Orthorhombic TaTiIr10 from first principles

TaTiIr10 was modelled from TiIr5 (Cmmm) by making a 2 + 2 superlattice of Ti and Ta (100) planes.

The geometry is from r2SCAN (VASP, 450 eV cutoff) under symmetry constraints. Values from PBEsol (GPAW) and the machine-learned potential SevenNet-0 follow a separate relaxation.

Computing times, on virtual CPUs of a shared Intel Xeon server
Method | k-points | One run
r2SCAN (VASP) | 8×4×3 | not given
r2SCAN (GPAW) | 8×4×3 | 15 min on 8 CPUs
PBEsol (GPAW) | 8×4×3 | 8.2 min on 8 CPUs
SevenNet-0 | n/a | under 1 s on 1 CPU
One run is the wall time to compute the 24-atom cell from scratch, at fixed geometry with those k-points, plus any analysis of its bands, orbitals and charges, which differs between methods.

The density of states is a broadened average over interpolated bands, and can be 20% or more from the value at the Fermi level itself.

The crystal is orthorhombic (Pmma). Its primitive cell in extended XYZ format, in Å:
24
Lattice="0 3.8752 0 0 0 7.7342 11.6499 0 0" pbc="T T T"
Ta 0 0 7.734
Ta 5.825 0 1.934
Ti 0 0 3.867
Ti 5.825 0 5.8
Ir 5.825 1.938 7.717
Ir 0 1.938 1.95
Ir 5.825 1.938 3.883
Ir 0 1.938 5.785
Ir 7.717 0 7.72
Ir 1.893 0 1.948
Ir 7.726 0 3.879
Ir 1.902 0 5.789
Ir 3.932 0 7.72
Ir 9.757 0 1.948
Ir 3.923 0 3.879
Ir 9.748 0 5.789
Ir 9.686 1.938 0.001
Ir 3.861 1.938 1.932
Ir 9.69 1.938 3.867
Ir 3.865 1.938 5.801
Ir 1.964 1.938 0.001
Ir 7.789 1.938 1.932
Ir 1.96 1.938 3.867
Ir 7.785 1.938 5.801

Property | r2SCAN | PBEsol | SevenNet-0
Formation energy (eV/atom) | −0.481 | −0.432 | −0.456
Volume per atom (Å³) | 14.55 | 14.28 | 14.81
Density of states within 0.4 eV of E_F (states/eV per atom) | 0.71 | 0.73 | n/a

It has no band gap in r2SCAN, and the states at the Fermi level are mainly Ir d.

At 0 K, SevenNet-0 finds it unstable, with imaginary vibration at the zone centre (down to 25i cm⁻¹).